Relaxed structures: V2O3

Biaxial strain was applied to V2O3 in the (10-10) plane. Positive strain is tensile. The atoms and the rest of the lattice relaxed, so that the only stress is the imposed one.

V2O3 (R-3c), -1% biaxial strain in the (10-10) plane, spin-polarized, relaxed in r2SCAN (doubtful):
{"group": "C2/c", "cell": {"a": 8.755, "b": 4.924, "c": 5.489, "beta": 122.62}, "sites": [["O", "4e", 0, 0.062, 0.25], ["O", "8f", 0.1576, 0.4078, 0.7568], ["V", "8f", 0.0948, 0.2511, 0.043]]}

V2O3 (R-3c), -1% biaxial strain in the (10-10) plane, spin-polarized, relaxed in HSE06 (doubtful):
{"group": "C2/c", "cell": {"a": 8.807, "b": 4.982, "c": 5.422, "beta": 122.71}, "sites": [["O", "4e", 0, 0.0531, 0.25], ["O", "8f", 0.1519, 0.4014, 0.75], ["V", "8f", 0.1018, 0.2499, 0.0542]]}

V2O3 (R-3c), -2% biaxial strain in the (10-10) plane, spin-polarized, relaxed in r2SCAN (doubtful):
{"group": "C2/c", "cell": {"a": 8.85, "b": 4.874, "c": 5.474, "beta": 123.27}, "sites": [["O", "4e", 0, 0.0643, 0.25], ["O", "8f", 0.158, 0.4075, 0.7591], ["V", "8f", 0.0948, 0.2507, 0.0433]]}

V2O3 (R-3c), -2% biaxial strain in the (10-10) plane, spin-polarized, relaxed in HSE06 (doubtful):
{"group": "C2/c", "cell": {"a": 8.907, "b": 4.931, "c": 5.401, "beta": 123.25}, "sites": [["O", "4e", 0, 0.0528, 0.25], ["O", "8f", 0.152, 0.4008, 0.75], ["V", "8f", 0.1025, 0.2498, 0.0553]]}

V2O3 (R-3c), -3% biaxial strain in the (10-10) plane, spin-polarized, relaxed in r2SCAN (doubtful):
{"group": "C2/c", "cell": {"a": 8.942, "b": 4.824, "c": 5.458, "beta": 123.9}, "sites": [["O", "4e", 0, 0.0671, 0.25], ["O", "8f", 0.1581, 0.4068, 0.7609], ["V", "8f", 0.0953, 0.25, 0.0439]]}

V2O3 (R-3c), -3% biaxial strain in the (10-10) plane, spin-polarized, relaxed in HSE06 (doubtful):
{"group": "C2/c", "cell": {"a": 9.004, "b": 4.881, "c": 5.38, "beta": 123.81}, "sites": [["O", "4e", 0, 0.0534, 0.25], ["O", "8f", 0.1522, 0.3999, 0.7504], ["V", "8f", 0.1034, 0.2493, 0.0567]]}

V2O3 (R-3c), -3% biaxial strain in the (10-10) plane, other dimensions held, spin-polarized, relaxed in r2SCAN (doubtful):
{"group": "C2/c", "cell": {"a": 8.614, "b": 4.824, "c": 5.364, "beta": 122.37}, "sites": [["O", "4e", 0, 0.0645, 0.25], ["O", "8f", 0.1593, 0.4075, 0.7573], ["V", "8f", 0.0944, 0.2513, 0.0417]]}

V2O3 (R-3c), -3% biaxial strain in the (10-10) plane, other dimensions held, spin-polarized, relaxed in HSE06 (doubtful):
{"group": "C2/c", "cell": {"a": 8.716, "b": 4.881, "c": 5.332, "beta": 123.02}, "sites": [["O", "4e", 0, 0.0548, 0.25], ["O", "8f", 0.1521, 0.4007, 0.7502], ["V", "8f", 0.1022, 0.2498, 0.055]]}
